Trigonal Sn2Hg2SSeTe2 from first principles

This crystal was modelled from Pb4SSeTe2 (R-3m; itself made from Pb2STe by substitution) by making a 2 + 2 superlattice of Pb and Sn (0001) planes, then replacing Pb by Hg.

Method
We optimised the atoms and lattice with plane-wave PBEsol in VASP, keeping the symmetry. For comparison we relaxed it with the machine-learned potential PET-OMat-S.

Computing times, on virtual CPUs of a shared AMD EPYC server
Method | k-points | One run
PBEsol (VASP) | 10×10×10 | 2.6 min on 8 CPUs
r2SCAN (VASP) | 10×10×10 | 5.4 min on 6 CPUs
HSE06 (VASP) | 6×6×6 | 2.6 h on 16 CPUs
PET-OMat-S | n/a | under 1 s on 1 CPU
One run is the wall time to compute the 8-atom cell from scratch, at fixed geometry with those k-points, plus any analysis of its bands, orbitals and charges, which differs between methods.

A machine-learned potential finds that this structure, once disturbed, distorts and gains at least 57 meV per atom. The formation energy's elemental references include the S8 molecule. The density of states is a broadened average over interpolated bands, and can be 20% or more from the value at the Fermi level itself.

Structure
data_Sn2Hg2SSeTe2
_symmetry_space_group_name_H-M 'R3m'
_symmetry_Int_Tables_number 160
_cell_length_a 4.218
_cell_length_b 4.218
_cell_length_c 40.458
_cell_angle_alpha 90
_cell_angle_beta 90
_cell_angle_gamma 120
loop_
_atom_site_label
_atom_site_fract_x
_atom_site_fract_y
_atom_site_fract_z
S1 0 0 0.4984
Se1 0 0 0.0027
Te1 0 0 0.7514
Te2 0 0 0.2487
Sn1 0 0 0.6294
Sn2 0 0 0.8667
Hg1 0 0 0.1265
Hg2 0 0 0.3761

Properties
Formation energy (eV/atom): PBEsol gives −0.223, PET-OMat-S gives −0.177
Volume per atom (Å³): PBEsol gives 25.98, PET-OMat-S gives 27.83
Density of states at E_F (states/eV per atom): PBEsol gives 0.24

It has no band gap in PBEsol.

Stability
At 0 K, PET-OMat-S finds it unstable, with imaginary vibration at the zone centre (down to 41i cm⁻¹).